Relaxed structures: CdZnIn4O8

A uniaxial stress strained CdZnIn4O8 along [001]. Positive strain is tensile. The atoms and the rest of the lattice relaxed, so that the only stress is the imposed one.

CdZnIn4O8 (F-43m), -0.75% uniaxial strain along [001], relaxed in r2SCAN (VASP):
{"group": "I-4m2", "cell": {"a": 6.447, "c": 9.022}, "sites": [["Cd", "2d", 0, 0.5, 0.75], ["In", "8i", 0, 0.2505, 0.1253], ["O", "8i", 0, 0.223, 0.8869], ["O", "8i", 0, 0.2639, 0.3696], ["Zn", "2b", 0, 0, 0.5]]}

CdZnIn4O8 (F-43m), -0.75% uniaxial strain along [001], relaxed in PBE (VASP):
{"group": "I-4m2", "cell": {"a": 6.524, "c": 9.131}, "sites": [["Cd", "2c", 0, 0.5, 0.25], ["In", "8i", 0, 0.2504, 0.8747], ["O", "8i", 0, 0.2232, 0.1131], ["O", "8i", 0, 0.2642, 0.6307], ["Zn", "2b", 0, 0, 0.5]]}

CdZnIn4O8 (F-43m), -0.75% uniaxial strain along [001], relaxed in PBEsol (SIESTA):
{"group": "I-4m2", "cell": {"a": 6.467, "c": 9.053}, "sites": [["Cd", "2d", 0, 0.5, 0.75], ["In", "8i", 0, 0.2508, 0.1254], ["O", "8i", 0, 0.2241, 0.8862], ["O", "8i", 0, 0.2628, 0.3702], ["Zn", "2b", 0, 0, 0.5]]}

CdZnIn4O8 (F-43m), +0.75% uniaxial strain along [001], relaxed in r2SCAN (VASP):
{"group": "I-4m2", "cell": {"a": 6.411, "c": 9.159}, "sites": [["Cd", "2c", 0, 0.5, 0.25], ["In", "8i", 0, 0.2506, 0.8748], ["O", "8i", 0, 0.225, 0.111], ["O", "8i", 0, 0.262, 0.6325], ["Zn", "2b", 0, 0, 0.5]]}

CdZnIn4O8 (F-43m), +0.75% uniaxial strain along [001], relaxed in PBE (VASP):
{"group": "I-4m2", "cell": {"a": 6.488, "c": 9.269}, "sites": [["Cd", "2c", 0, 0.5, 0.25], ["In", "8i", 0, 0.2505, 0.8748], ["O", "8i", 0, 0.2251, 0.1111], ["O", "8i", 0, 0.2626, 0.6326], ["Zn", "2b", 0, 0, 0.5]]}

CdZnIn4O8 (F-43m), +0.75% uniaxial strain along [001], relaxed in PBEsol (SIESTA):
{"group": "I-4m2", "cell": {"a": 6.43, "c": 9.19}, "sites": [["Cd", "2c", 0, 0.5, 0.25], ["In", "8i", 0, 0.2508, 0.8746], ["O", "8i", 0, 0.2263, 0.1115], ["O", "8i", 0, 0.2608, 0.632], ["Zn", "2b", 0, 0, 0.5]]}

CdZnIn4O8 (F-43m), +1.5% uniaxial strain along [001], relaxed in r2SCAN (VASP):
{"group": "I-4m2", "cell": {"a": 6.392, "c": 9.227}, "sites": [["Cd", "2c", 0, 0.5, 0.25], ["In", "8i", 0, 0.2506, 0.8749], ["O", "8i", 0, 0.226, 0.11], ["O", "8i", 0, 0.2611, 0.6334], ["Zn", "2b", 0, 0, 0.5]]}

CdZnIn4O8 (F-43m), +1.5% uniaxial strain along [001], relaxed in PBE (VASP):
{"group": "I-4m2", "cell": {"a": 6.47, "c": 9.338}, "sites": [["Cd", "2c", 0, 0.5, 0.25], ["In", "8i", 0, 0.2506, 0.8749], ["O", "8i", 0, 0.226, 0.1102], ["O", "8i", 0, 0.2618, 0.6335], ["Zn", "2b", 0, 0, 0.5]]}

CdZnIn4O8 (F-43m), +1.5% uniaxial strain along [001], relaxed in PBEsol (SIESTA):
{"group": "I-4m2", "cell": {"a": 6.412, "c": 9.258}, "sites": [["Cd", "2c", 0, 0.5, 0.25], ["In", "8i", 0, 0.2509, 0.8747], ["O", "8i", 0, 0.2274, 0.1104], ["O", "8i", 0, 0.2599, 0.6331], ["Zn", "2b", 0, 0, 0.5]]}

CdZnIn4O8 (F-43m), +1.5% uniaxial strain along [001], other dimensions held, relaxed in r2SCAN (VASP):
{"group": "I-4m2", "cell": {"a": 6.428, "c": 9.227}, "sites": [["Cd", "2c", 0, 0.5, 0.25], ["In", "8i", 0, 0.2505, 0.8749], ["O", "8i", 0, 0.2251, 0.1104], ["O", "8i", 0, 0.2622, 0.6331], ["Zn", "2b", 0, 0, 0.5]]}

CdZnIn4O8 (F-43m), +1.5% uniaxial strain along [001], other dimensions held, relaxed in PBE (VASP):
{"group": "I-4m2", "cell": {"a": 6.506, "c": 9.338}, "sites": [["Cd", "2c", 0, 0.5, 0.25], ["In", "8i", 0, 0.2505, 0.8749], ["O", "8i", 0, 0.2252, 0.1106], ["O", "8i", 0, 0.2628, 0.6332], ["Zn", "2b", 0, 0, 0.5]]}

CdZnIn4O8 (F-43m), +1.5% uniaxial strain along [001], other dimensions held, relaxed in PBEsol (SIESTA):
{"group": "I-4m2", "cell": {"a": 6.45, "c": 9.258}, "sites": [["Cd", "2c", 0, 0.5, 0.25], ["In", "8i", 0, 0.2508, 0.8748], ["O", "8i", 0, 0.2264, 0.111], ["O", "8i", 0, 0.2611, 0.6327], ["Zn", "2b", 0, 0, 0.5]]}
